Magnetic moments of LiMnGe2O6 (C222)

The starting structure is that of LiFeSi2O6 (C222), with Fe replaced by Mn, and Si replaced by Ge.

VASP relaxed the atoms and the lattice in PBE+U, with PBE PAW potentials (Li_sv, O, Mn_pv, Ge_d), a 520 eV cutoff, Gaussian smearing of 0.05 eV, U = 3.9 eV on Mn d and 5×4×2 k-points along the computed cell's own vectors. r2SCAN was run once at that geometry, with no U, from the same starting spins. The spins are collinear and spin–orbit coupling is left out, so no moment has an orbital part. An atom's moment is the part within a sphere round it, so the atoms' moments needn't add up to the cell's. In a test, such moments on V to Ni lay typically 0.2 to 0.4 μB from measured ordered moments. In a test, a search of spin orders like the one below ended with antiparallel spins for three in four known antiferromagnets, and with parallel ones for seven in eight ferromagnets.

Computing times, on virtual CPUs of a shared Intel Xeon server
Method | k-points | Work | Runs | Total CPU time
PBE+U (VASP) | 5×4×2 | 1 cell of 20 atoms, relaxed | 9 | 95 min
r2SCAN (VASP) | 5×4×2 | 1 cell of 20 atoms, fixed geometry | 1 | 33 min
A total includes any relaxation, mostly from another method's geometry, and further runs for band edges, spin states, other properties or references, whose cells and meshes can differ.

A machine-learned potential finds that the relaxed structure, once disturbed, distorts and gains about 38 meV per atom or more. The atoms moved far, or the cell changed much in shape, as it relaxed. So its bonds may not be those of the starting structure. The PBE+U formation energy is against the pure elements, each relaxed by the same method but with no U on Mn. It includes the fitted corrections of Wang et al. (2021) that the Materials Project uses: −0.687 eV for each O and −1.668 eV for each Mn. In a test on known compounds, such values lay typically 0.05 eV per atom from measured enthalpies, and over 0.18 in one case of ten. It doesn't show whether the crystal is stable against other compounds.

The crystal is orthorhombic (C222). Its 20-atom cell in JSON:
{"lattice_angstrom": [[0.0, 0.0, -5.0231], [-5.7231, 0.0, 0.0], [0.0, 10.5801, 0.0]], "species": ["Li", "Li", "O", "O", "O", "O", "O", "O", "O", "O", "O", "O", "O", "O", "Mn", "Mn", "Ge", "Ge", "Ge", "Ge"], "fractional": [[0.0, 0.0, 0.0], [0.0, 0.5, 0.5], [0.8904, 0.7414, 0.1109], [0.1096, 0.2586, 0.1109], [0.5, 0.5, 0.267], [0.5, 0.5, 0.733], [0.1096, 0.7414, 0.8891], [0.8904, 0.2586, 0.8891], [0.8904, 0.2414, 0.6109], [0.1096, 0.7586, 0.6109], [0.5, 0.0, 0.767], [0.5, 0.0, 0.233], [0.1096, 0.2414, 0.3891], [0.8904, 0.7586, 0.3891], [0.0, 0.5, 0.0], [0.0, 0.0, 0.5], [0.301, 0.75, 0.75], [0.699, 0.75, 0.25], [0.301, 0.25, 0.25], [0.699, 0.25, 0.75]]}

Spin moments in μB, in the same order of atoms:
PBE+U: 0.00 0.00 0.00 0.00 0.01 0.01 0.00 0.00 0.00 0.00 −0.01 −0.01 0.00 0.00 3.78 −3.78 0.00 0.00 0.00 0.00
r2SCAN: 0.00 0.00 0.03 0.03 0.01 0.01 0.03 0.03 −0.03 −0.03 −0.01 −0.01 −0.03 −0.03 3.64 −3.64 0.00 0.00 0.00 0.00

Property | Method and value
Net spin moment of the 20-atom cell | PBE+U gives 0.00 μB, r2SCAN gives 0.00 μB
Formation energy | PBE+U gives −2.069 eV/atom
Volume | PBE+U gives 15.21 Å³ per atom

In PBE+U the state given has antiparallel spins that cancel, and a gap at the computed k-points. Its spins started with sizes of 5 μB on Mn. The cell was doubled to hold this order. The crystal was first relaxed from a start with parallel spins, and two other patterns of signs were then tried at that geometry. The lower lay 2 meV per atom of Mn below the first state, so it was relaxed in its turn and is the one given. The first had parallel spins, with a net moment of 8.00 μB for this cell. So small a difference leaves the true order open. The relaxation kept the symmetry of the atoms and their starting spins. Any distortions of under 0.02 Å were then averaged out.